Relaxed structures: SrSe2

In SrSe2, a fraction x of the Sr atoms was replaced by Ca. Every composition used one cell of 12 atoms with 4 of these sites, and the atoms and the lattice relaxed.

SrSe2 (C2/c), relaxed in HSE06 (our DFT code):
{"group": "C2/c", "cell": {"a": 9.598, "b": 4.756, "c": 8.865, "beta": 119.1}, "sites": [["Se", "8f", 0.1565, 0.3761, 0.0287], ["Sr", "4e", 0, 0.1275, 0.25]]}

SrSe2 (C2/c), relaxed in LDA (GPAW):
{"group": "C2/c", "cell": {"a": 9.31, "b": 4.619, "c": 8.598, "beta": 118.66}, "sites": [["Se", "8f", 0.1532, 0.3831, 0.0328], ["Sr", "4e", 0, 0.12, 0.25]]}

SrSe2 (C2/c), relaxed in OFR2 (VASP):
{"group": "C2/c", "cell": {"a": 9.478, "b": 4.691, "c": 8.729, "beta": 118.96}, "sites": [["Se", "8f", 0.1547, 0.3799, 0.0316], ["Sr", "4e", 0, 0.1239, 0.25]]}

SrSe2 (C2/c), relaxed in AM05 (SIESTA):
{"group": "C2/c", "cell": {"a": 9.535, "b": 4.682, "c": 8.764, "beta": 118.38}, "sites": [["Se", "8f", 0.1545, 0.3862, 0.0338], ["Sr", "4e", 0, 0.1201, 0.25]]}

Sr3CaSe8 (P2), relaxed in PBEsol (our DFT code):
{"group": "P2", "cell": {"a": 8.614, "b": 4.634, "c": 9.132, "beta": 116.48}, "sites": [["Ca", "1b", 0, 0.6265, 0.5], ["Se", "2e", 0.1238, 0.1198, 0.3537], ["Se", "2e", 0.1304, 0.3942, 0.839], ["Se", "2e", 0.3658, 0.87, 0.6531], ["Se", "2e", 0.3699, 0.6142, 0.1535], ["Sr", "1a", 0, 0.893, 0], ["Sr", "1c", 0.5, 0.1191, 0], ["Sr", "1d", 0.5, 0.3652, 0.5]]}

Sr3CaSe8 (P2), relaxed in r2SCAN (our DFT code):
{"group": "P2", "cell": {"a": 8.754, "b": 4.706, "c": 9.237, "beta": 115.89}, "sites": [["Ca", "1b", 0, 0.6305, 0.5], ["Se", "2e", 0.1203, 0.1237, 0.3518], ["Se", "2e", 0.1249, 0.3873, 0.8358], ["Se", "2e", 0.3709, 0.8664, 0.6559], ["Se", "2e", 0.3745, 0.6205, 0.1564], ["Sr", "1a", 0, 0.886, 0], ["Sr", "1c", 0.5, 0.126, 0], ["Sr", "1d", 0.5, 0.3614, 0.5]]}

Sr3CaSe8 (P2), relaxed in OFR2 (VASP):
{"group": "P2", "cell": {"a": 8.629, "b": 4.642, "c": 9.145, "beta": 116.0}, "sites": [["Ca", "1b", 0, 0.6277, 0.5], ["Se", "2e", 0.1224, 0.1213, 0.3532], ["Se", "2e", 0.1285, 0.3916, 0.838], ["Se", "2e", 0.3674, 0.8685, 0.6542], ["Se", "2e", 0.3715, 0.6167, 0.1549], ["Sr", "1a", 0, 0.8907, 0], ["Sr", "1c", 0.5, 0.122, 0], ["Sr", "1d", 0.5, 0.3633, 0.5]]}

Sr3CaSe8 (P2), relaxed in AM05 (SIESTA):
{"group": "P2", "cell": {"a": 8.662, "b": 4.637, "c": 9.248, "beta": 116.03}, "sites": [["Ca", "1b", 0, 0.6264, 0.5], ["Se", "2e", 0.1245, 0.1156, 0.353], ["Se", "2e", 0.1313, 0.3977, 0.8377], ["Se", "2e", 0.3648, 0.8733, 0.6544], ["Se", "2e", 0.3686, 0.6108, 0.1541], ["Sr", "1a", 0, 0.894, 0], ["Sr", "1c", 0.5, 0.1186, 0], ["Sr", "1d", 0.5, 0.3662, 0.5]]}

SrCaSe4 (C2), relaxed in HSE06 (our DFT code):
{"group": "C2", "cell": {"a": 9.513, "b": 4.649, "c": 8.673, "beta": 119.82}, "sites": [["Ca", "2a", 0, 0.1297, 0], ["Se", "4c", 0.1487, 0.62, 0.2688], ["Se", "4c", 0.1641, 0.3777, 0.7918], ["Sr", "2b", 0, 0.8748, 0.5]]}

SrCaSe4 (C2), relaxed in PBEsol (our DFT code):
{"group": "C2", "cell": {"a": 9.317, "b": 4.586, "c": 8.505, "beta": 119.42}, "sites": [["Ca", "2a", 0, 0.124, 0], ["Se", "4c", 0.1462, 0.615, 0.2715], ["Se", "4c", 0.1609, 0.3828, 0.7966], ["Sr", "2b", 0, 0.8804, 0.5]]}

SrCaSe4 (C2), relaxed in r2SCAN (our DFT code):
{"group": "C2", "cell": {"a": 9.508, "b": 4.652, "c": 8.657, "beta": 119.96}, "sites": [["Ca", "2a", 0, 0.1295, 0], ["Se", "4c", 0.1481, 0.6198, 0.27], ["Se", "4c", 0.1642, 0.378, 0.7938], ["Sr", "2b", 0, 0.875, 0.5]]}

SrCaSe4 (C2), relaxed in LDA (GPAW):
{"group": "C2", "cell": {"a": 9.233, "b": 4.53, "c": 8.383, "beta": 119.47}, "sites": [["Ca", "2a", 0, 0.1225, 0], ["Se", "4c", 0.1456, 0.6143, 0.2716], ["Se", "4c", 0.1605, 0.3836, 0.7979], ["Sr", "2b", 0, 0.8817, 0.5]]}

SrCaSe4 (C2), relaxed in OFR2 (VASP):
{"group": "C2", "cell": {"a": 9.389, "b": 4.593, "c": 8.526, "beta": 119.69}, "sites": [["Ca", "2a", 0, 0.1261, 0], ["Se", "4c", 0.1469, 0.6167, 0.2711], ["Se", "4c", 0.1621, 0.381, 0.7957], ["Sr", "2b", 0, 0.8784, 0.5]]}

SrCaSe4 (C2), relaxed in AM05 (SIESTA):
{"group": "C2", "cell": {"a": 9.472, "b": 4.583, "c": 8.556, "beta": 119.41}, "sites": [["Ca", "2a", 0, 0.1245, 0], ["Se", "4c", 0.1465, 0.611, 0.273], ["Se", "4c", 0.1632, 0.386, 0.7991], ["Sr", "2b", 0, 0.8815, 0.5]]}

SrCa3Se8 (P2), relaxed in PBEsol (our DFT code):
{"group": "P2", "cell": {"a": 8.398, "b": 4.539, "c": 8.892, "beta": 115.08}, "sites": [["Ca", "1b", 0, 0.6365, 0.5], ["Ca", "1c", 0.5, 0.1101, 0], ["Ca", "1d", 0.5, 0.3748, 0.5], ["Se", "2e", 0.1306, 0.1278, 0.3539], ["Se", "2e", 0.1376, 0.3868, 0.8387], ["Se", "2e", 0.3693, 0.88, 0.6533], ["Se", "2e", 0.3725, 0.603, 0.1531], ["Sr", "1a", 0, 0.8833, 0]]}

SrCa3Se8 (P2), relaxed in r2SCAN (our DFT code):
{"group": "P2", "cell": {"a": 8.553, "b": 4.601, "c": 8.994, "beta": 114.75}, "sites": [["Ca", "1b", 0, 0.6404, 0.5], ["Ca", "1c", 0.5, 0.1167, 0], ["Ca", "1d", 0.5, 0.3706, 0.5], ["Se", "2e", 0.1266, 0.1306, 0.3517], ["Se", "2e", 0.1318, 0.3818, 0.8355], ["Se", "2e", 0.3741, 0.8764, 0.6554], ["Se", "2e", 0.3768, 0.609, 0.1554], ["Sr", "1a", 0, 0.877, 0]]}

SrCa3Se8 (P2), relaxed in OFR2 (VASP):
{"group": "P2", "cell": {"a": 8.42, "b": 4.542, "c": 8.912, "beta": 114.73}, "sites": [["Ca", "1b", 0, 0.6381, 0.5], ["Ca", "1c", 0.5, 0.1122, 0], ["Ca", "1d", 0.5, 0.3734, 0.5], ["Se", "2e", 0.1293, 0.1288, 0.353], ["Se", "2e", 0.1357, 0.3851, 0.8374], ["Se", "2e", 0.3711, 0.8786, 0.6538], ["Se", "2e", 0.374, 0.605, 0.1539], ["Sr", "1a", 0, 0.8812, 0]]}

SrCa3Se8 (P2), relaxed in AM05 (SIESTA):
{"group": "P2", "cell": {"a": 8.446, "b": 4.535, "c": 8.997, "beta": 114.49}, "sites": [["Ca", "1b", 0, 0.6367, 0.5], ["Ca", "1c", 0.5, 0.1103, 0], ["Ca", "1d", 0.5, 0.3753, 0.5], ["Se", "2e", 0.1317, 0.1242, 0.3529], ["Se", "2e", 0.1386, 0.3898, 0.8368], ["Se", "2e", 0.3691, 0.8835, 0.655], ["Se", "2e", 0.3712, 0.5995, 0.1539], ["Sr", "1a", 0, 0.8838, 0]]}

CaSe2 (C2/c), relaxed in LDA (GPAW):
{"group": "C2/c", "cell": {"a": 9.184, "b": 4.439, "c": 8.158, "beta": 120.4}, "sites": [["Ca", "4e", 0, 0.1208, 0.25], ["Se", "8f", 0.1532, 0.3855, 0.0369]]}

CaSe2 (C2/c), relaxed in OFR2 (VASP):
{"group": "C2/c", "cell": {"a": 9.329, "b": 4.493, "c": 8.314, "beta": 120.58}, "sites": [["Ca", "4e", 0, 0.1242, 0.25], ["Se", "8f", 0.1544, 0.3833, 0.0352]]}

CaSe2 (C2/c), relaxed in AM05 (SIESTA):
{"group": "C2/c", "cell": {"a": 9.428, "b": 4.484, "c": 8.332, "beta": 120.39}, "sites": [["Ca", "4e", 0, 0.1221, 0.25], ["Se", "8f", 0.1551, 0.3884, 0.0384]]}
